Relaxed structures: Ba2FeNbO6

The amount of N in Ba2FeNbO6 was varied, by putting it in place of one O atom (next to 2 Nb) in cells of 20 and 10 atoms. In each cell the atoms and the lattice relaxed.

N substituting for O (next to 2 Nb) in Ba2FeNbO6 (P4/mmm), 8.33% N, spin-polarized, relaxed in PBEsol (VASP):
{"group": "Cmmm", "cell": {"a": 8.041, "b": 8.077, "c": 7.964}, "sites": [["Ba", "8o", 0.2482, 0, 0.2348], ["Fe", "4i", 0, 0.2501, 0], ["N", "2c", 0, 0.5, 0.5], ["Nb", "4j", 0, 0.2576, 0.5], ["O", "2a", 0, 0, 0], ["O", "2b", 0, 0.5, 0], ["O", "2d", 0, 0, 0.5], ["O", "4e", 0.25, 0.25, 0], ["O", "4f", 0.25, 0.25, 0.5], ["O", "8n", 0, 0.2491, 0.2488]]}

N substituting for O (next to 2 Nb) in Ba2FeNbO6 (P4/mmm), 16.7% N, spin-polarized, relaxed in PBEsol (VASP):
10
Lattice="0 -2.8499 2.8499 0 2.858 2.858 -7.8995 0 0" pbc="T T T"
O -5.984 0.004 2.831
Nb -3.95 0.004 2.831
O -1.915 0.004 2.831
Fe 0 0.004 2.831
N -3.95 -1.421 4.256
O 0 -1.421 4.256
O -3.95 1.433 4.26
O 0 1.433 4.26
Ba -6.03 0.008 5.685
Ba -1.869 0.008 5.685
